Relaxed structures: Mn14FeCo

In Mn14FeCo, one Mn atom in 28 (site 1 of 5) was replaced by Ti or Cr. All runs used one cell of 32 atoms, in which the atoms and the lattice relaxed.

Mn14FeCo (P4/mmm), spin-polarized, relaxed in PBEsol (doubtful):
{"group": "P4/mmm", "cell": {"a": 4.942, "c": 6.882}, "sites": [["Co", "1b", 0, 0, 0.5], ["Fe", "1d", 0.5, 0.5, 0.5], ["Mn", "1a", 0, 0, 0], ["Mn", "1c", 0.5, 0.5, 0], ["Mn", "2e", 0, 0.5, 0.5], ["Mn", "2f", 0, 0.5, 0], ["Mn", "8r", 0.2493, 0.2493, 0.2505]]}

Mn14FeCo (P4/mmm), spin-polarized, relaxed in r2SCAN (doubtful):
{"group": "P4/mmm", "cell": {"a": 5.458, "c": 7.136}, "sites": [["Co", "1b", 0, 0, 0.5], ["Fe", "1d", 0.5, 0.5, 0.5], ["Mn", "1a", 0, 0, 0], ["Mn", "1c", 0.5, 0.5, 0], ["Mn", "2e", 0, 0.5, 0.5], ["Mn", "2f", 0, 0.5, 0], ["Mn", "8r", 0.25, 0.25, 0.2642]]}

Ti substituting for Mn (site 1 of 5) in Mn14FeCo (P4/mmm), 1 in 28, spin-polarized, relaxed in PBEsol (doubtful):
{"group": "I4/mmm", "cell": {"a": 6.989, "c": 13.943}, "sites": [["Co", "4e", 0, 0, 0.2436], ["Fe", "4d", 0, 0.5, 0.25], ["Mn", "2b", 0, 0, 0.5], ["Mn", "4c", 0, 0.5, 0], ["Mn", "8f", 0.25, 0.25, 0.25], ["Mn", "8h", 0.2374, 0.2374, 0.5], ["Mn", "16n", 0, 0.244, 0.3716], ["Mn", "16n", 0, 0.2621, 0.1285], ["Ti", "2a", 0, 0, 0]]}

Ti substituting for Mn (site 1 of 5) in Mn14FeCo (P4/mmm), 1 in 28, spin-polarized, relaxed in r2SCAN (doubtful):
{"group": "I4/mmm", "cell": {"a": 7.629, "c": 15.009}, "sites": [["Co", "4e", 0, 0, 0.2459], ["Fe", "4d", 0, 0.5, 0.25], ["Mn", "2b", 0, 0, 0.5], ["Mn", "4c", 0, 0.5, 0], ["Mn", "8f", 0.25, 0.25, 0.25], ["Mn", "8h", 0.2479, 0.2479, 0.5], ["Mn", "16n", 0, 0.2445, 0.3659], ["Mn", "16n", 0, 0.2502, 0.1305], ["Ti", "2a", 0, 0, 0]]}

Cr substituting for Mn (site 1 of 5) in Mn14FeCo (P4/mmm), 1 in 28, spin-polarized, relaxed in PBEsol (doubtful):
{"group": "I4/mmm", "cell": {"a": 6.983, "c": 13.799}, "sites": [["Co", "4e", 0, 0, 0.2496], ["Cr", "2a", 0, 0, 0], ["Fe", "4d", 0, 0.5, 0.25], ["Mn", "2b", 0, 0, 0.5], ["Mn", "4c", 0, 0.5, 0], ["Mn", "8f", 0.25, 0.25, 0.25], ["Mn", "8h", 0.249, 0.249, 0.5], ["Mn", "16n", 0, 0.2487, 0.3747], ["Mn", "16n", 0, 0.2509, 0.1262]]}

Cr substituting for Mn (site 1 of 5) in Mn14FeCo (P4/mmm), 1 in 28, spin-polarized, relaxed in r2SCAN (doubtful):
{"group": "I4/mmm", "cell": {"a": 7.759, "c": 14.052}, "sites": [["Co", "4e", 0, 0, 0.2473], ["Cr", "2a", 0, 0, 0], ["Fe", "4d", 0, 0.5, 0.25], ["Mn", "2b", 0, 0, 0.5], ["Mn", "4c", 0, 0.5, 0], ["Mn", "8f", 0.25, 0.25, 0.25], ["Mn", "8h", 0.2446, 0.2446, 0.5], ["Mn", "16n", 0, 0.249, 0.3687], ["Mn", "16n", 0, 0.2526, 0.1295]]}
